Relaxed structures: MgLaAu4Zn2

In MgLaAu4Zn2, one Mg atom in 4 was replaced by Li or Mn. All runs used one cell of 32 atoms, in which the atoms and the lattice relaxed.

MgLaAu4Zn2 (R-3m), relaxed in PBEsol:
{"group": "R-3m", "cell": {"a": 4.458, "c": 26.497}, "sites": [["Au", "6c", 0, 0, 0.1285], ["Au", "6c", 0, 0, 0.3986], ["La", "3a", 0, 0, 0], ["Mg", "3b", 0, 0, 0.5], ["Zn", "6c", 0, 0, 0.2385]]}

MgLaAu4Zn2 (R-3m), relaxed in HSE06:
{"group": "R-3m", "cell": {"a": 4.518, "c": 26.858}, "sites": [["Au", "6c", 0, 0, 0.1294], ["Au", "6c", 0, 0, 0.3992], ["La", "3a", 0, 0, 0], ["Mg", "3b", 0, 0, 0.5], ["Zn", "6c", 0, 0, 0.2383]]}

MgLaAu4Zn2 (R-3m), relaxed in HSEsol:
{"group": "R-3m", "cell": {"a": 4.463, "c": 26.602}, "sites": [["Au", "6c", 0, 0, 0.1291], ["Au", "6c", 0, 0, 0.3995], ["La", "3a", 0, 0, 0], ["Mg", "3b", 0, 0, 0.5], ["Zn", "6c", 0, 0, 0.2381]]}

Li substituting for Mg in MgLaAu4Zn2 (R-3m), 1 in 4, relaxed in r2SCAN:
{"group": "R-3m", "cell": {"a": 8.935, "c": 26.844}, "sites": [["Au", "6c", 0, 0, 0.0981], ["Au", "6c", 0, 0, 0.3719], ["Au", "18h", 0.0016, 0.5008, 0.8991], ["Au", "18h", 0.0045, 0.5023, 0.6313], ["La", "3b", 0, 0, 0.5], ["La", "9d", 0, 0.5, 0.5], ["Li", "3a", 0, 0, 0], ["Mg", "9e", 0, 0.5, 0], ["Zn", "6c", 0, 0, 0.2639], ["Zn", "18h", 0.0013, 0.5007, 0.7367]]}

Li substituting for Mg in MgLaAu4Zn2 (R-3m), 1 in 4, relaxed in PBEsol:
{"group": "R-3m", "cell": {"a": 8.896, "c": 26.348}, "sites": [["Au", "6c", 0, 0, 0.0982], ["Au", "6c", 0, 0, 0.3726], ["Au", "18h", 0.0018, 0.5009, 0.8984], ["Au", "18h", 0.0054, 0.5027, 0.6305], ["La", "3b", 0, 0, 0.5], ["La", "9d", 0, 0.5, 0.5], ["Li", "3a", 0, 0, 0], ["Mg", "9e", 0, 0.5, 0], ["Zn", "6c", 0, 0, 0.2633], ["Zn", "18h", 0.0008, 0.5004, 0.7381]]}

Li substituting for Mg in MgLaAu4Zn2 (R-3m), 1 in 4, relaxed in HSE06:
{"group": "R-3m", "cell": {"a": 9.025, "c": 26.666}, "sites": [["Au", "6c", 0, 0, 0.0976], ["Au", "6c", 0, 0, 0.3721], ["Au", "18h", 0.0015, 0.5008, 0.8989], ["Au", "18h", 0.0044, 0.5022, 0.6308], ["La", "3b", 0, 0, 0.5], ["La", "9d", 0, 0.5, 0.5], ["Li", "3a", 0, 0, 0], ["Mg", "9e", 0, 0.5, 0], ["Zn", "6c", 0, 0, 0.2627], ["Zn", "18h", 0.0009, 0.5005, 0.7377]]}

Li substituting for Mg in MgLaAu4Zn2 (R-3m), 1 in 4, relaxed in HSEsol:
{"group": "R-3m", "cell": {"a": 8.905, "c": 26.45}, "sites": [["Au", "6c", 0, 0, 0.128], ["Au", "6c", 0, 0, 0.4028], ["Au", "18h", 0.0017, 0.5008, 0.3993], ["Au", "18h", 0.0052, 0.5026, 0.1309], ["La", "3a", 0, 0, 0], ["La", "9e", 0, 0.5, 0], ["Li", "3b", 0, 0, 0.5], ["Mg", "9d", 0, 0.5, 0.5], ["Zn", "6c", 0, 0, 0.2366], ["Zn", "18h", 0.0007, 0.5004, 0.2375]]}

Mn substituting for Mg in MgLaAu4Zn2 (R-3m), 1 in 4, spin-polarized, relaxed in r2SCAN:
{"group": "R-3m", "cell": {"a": 8.939, "c": 27.006}, "sites": [["Au", "6c", 0, 0, 0.1006], ["Au", "6c", 0, 0, 0.3711], ["Au", "18h", 0.0013, 0.5006, 0.8993], ["Au", "18h", 0.0022, 0.5011, 0.6302], ["La", "3b", 0, 0, 0.5], ["La", "9d", 0, 0.5, 0.5], ["Mg", "9e", 0, 0.5, 0], ["Mn", "3a", 0, 0, 0], ["Zn", "6c", 0, 0, 0.2639], ["Zn", "18h", 0.0002, 0.5001, 0.2625]]}

Mn substituting for Mg in MgLaAu4Zn2 (R-3m), 1 in 4, spin-polarized, relaxed in PBEsol:
{"group": "R-3m", "cell": {"a": 8.891, "c": 26.483}, "sites": [["Au", "6c", 0, 0, 0.1005], ["Au", "6c", 0, 0, 0.3723], ["Au", "18h", 0.002, 0.501, 0.8987], ["Au", "18h", 0.0046, 0.5023, 0.6299], ["La", "3b", 0, 0, 0.5], ["La", "9d", 0, 0.5, 0.5], ["Mg", "9e", 0, 0.5, 0], ["Mn", "3a", 0, 0, 0], ["Zn", "6c", 0, 0, 0.2638], ["Zn", "18h", 0.0003, 0.5001, 0.2613]]}

Mn substituting for Mg in MgLaAu4Zn2 (R-3m), 1 in 4, spin-polarized, relaxed in HSE06:
{"group": "R-3m", "cell": {"a": 9.029, "c": 26.871}, "sites": [["Au", "6c", 0, 0, 0.1288], ["Au", "6c", 0, 0, 0.399], ["Au", "18h", 0.0005, 0.5003, 0.3993], ["Au", "18h", 0.0008, 0.5004, 0.1295], ["La", "3a", 0, 0, 0], ["La", "9e", 0, 0.5, 0], ["Mg", "9d", 0, 0.5, 0.5], ["Mn", "3b", 0, 0, 0.5], ["Zn", "6c", 0, 0, 0.2375], ["Zn", "18h", 0.0001, 0.5, 0.2382]]}

Mn substituting for Mg in MgLaAu4Zn2 (R-3m), 1 in 4, spin-polarized, relaxed in HSEsol:
{"group": "R-3m", "cell": {"a": 8.915, "c": 26.623}, "sites": [["Au", "6c", 0, 0, 0.1006], ["Au", "6c", 0, 0, 0.3713], ["Au", "18h", 0.0008, 0.5004, 0.8996], ["Au", "18h", 0.0015, 0.5007, 0.6296], ["La", "3b", 0, 0, 0.5], ["La", "9d", 0, 0.5, 0.5], ["Mg", "9e", 0, 0.5, 0], ["Mn", "3a", 0, 0, 0], ["Zn", "6c", 0, 0, 0.2629], ["Zn", "18h", 0, 0.5, 0.2619]]}
